Relaxed structures: LiF

A uniaxial stress strained LiF along [001]. Positive strain is tensile. The atoms and the rest of the lattice relaxed, so that the only stress is the imposed one.

LiF (Fm-3m), +1% uniaxial strain along [001], relaxed in PBEsol (VASP):
{"group": "I4/mmm", "cell": {"a": 2.823, "c": 4.043}, "sites": [["F", "2b", 0, 0, 0.5], ["Li", "2a", 0, 0, 0]]}

LiF (Fm-3m), +1% uniaxial strain along [001], relaxed in PBE (ABINIT):
{"group": "I4/mmm", "cell": {"a": 2.873, "c": 4.114}, "sites": [["F", "2b", 0, 0, 0.5], ["Li", "2a", 0, 0, 0]]}

LiF (Fm-3m), +1% uniaxial strain along [001], relaxed in r2SCAN (VASP):
{"group": "I4/mmm", "cell": {"a": 2.803, "c": 4.014}, "sites": [["F", "2b", 0, 0, 0.5], ["Li", "2a", 0, 0, 0]]}

LiF (Fm-3m), +2% uniaxial strain along [001], relaxed in PBEsol (VASP):
{"group": "I4/mmm", "cell": {"a": 2.817, "c": 4.083}, "sites": [["F", "2b", 0, 0, 0.5], ["Li", "2a", 0, 0, 0]]}

LiF (Fm-3m), +2% uniaxial strain along [001], relaxed in PBE (ABINIT):
{"group": "I4/mmm", "cell": {"a": 2.865, "c": 4.155}, "sites": [["F", "2b", 0, 0, 0.5], ["Li", "2a", 0, 0, 0]]}

LiF (Fm-3m), +2% uniaxial strain along [001], relaxed in r2SCAN (VASP):
{"group": "I4/mmm", "cell": {"a": 2.797, "c": 4.054}, "sites": [["F", "2b", 0, 0, 0.5], ["Li", "2a", 0, 0, 0]]}

LiF (Fm-3m), +3% uniaxial strain along [001], relaxed in PBEsol (VASP):
{"group": "I4/mmm", "cell": {"a": 2.81, "c": 4.123}, "sites": [["F", "2b", 0, 0, 0.5], ["Li", "2a", 0, 0, 0]]}

LiF (Fm-3m), +3% uniaxial strain along [001], relaxed in PBE (ABINIT):
{"group": "I4/mmm", "cell": {"a": 2.857, "c": 4.196}, "sites": [["F", "2b", 0, 0, 0.5], ["Li", "2a", 0, 0, 0]]}

LiF (Fm-3m), +3% uniaxial strain along [001], relaxed in r2SCAN (VASP):
{"group": "I4/mmm", "cell": {"a": 2.791, "c": 4.094}, "sites": [["F", "2b", 0, 0, 0.5], ["Li", "2a", 0, 0, 0]]}

LiF (Fm-3m), +3% uniaxial strain along [001], other dimensions held, relaxed in PBEsol (VASP):
{"group": "I4/mmm", "cell": {"a": 2.831, "c": 4.123}, "sites": [["F", "2b", 0, 0, 0.5], ["Li", "2a", 0, 0, 0]]}

LiF (Fm-3m), +3% uniaxial strain along [001], other dimensions held, relaxed in PBE (ABINIT):
{"group": "I4/mmm", "cell": {"a": 2.881, "c": 4.196}, "sites": [["F", "2b", 0, 0, 0.5], ["Li", "2a", 0, 0, 0]]}

LiF (Fm-3m), +3% uniaxial strain along [001], other dimensions held, relaxed in r2SCAN (VASP):
{"group": "I4/mmm", "cell": {"a": 2.81, "c": 4.094}, "sites": [["F", "2b", 0, 0, 0.5], ["Li", "2a", 0, 0, 0]]}
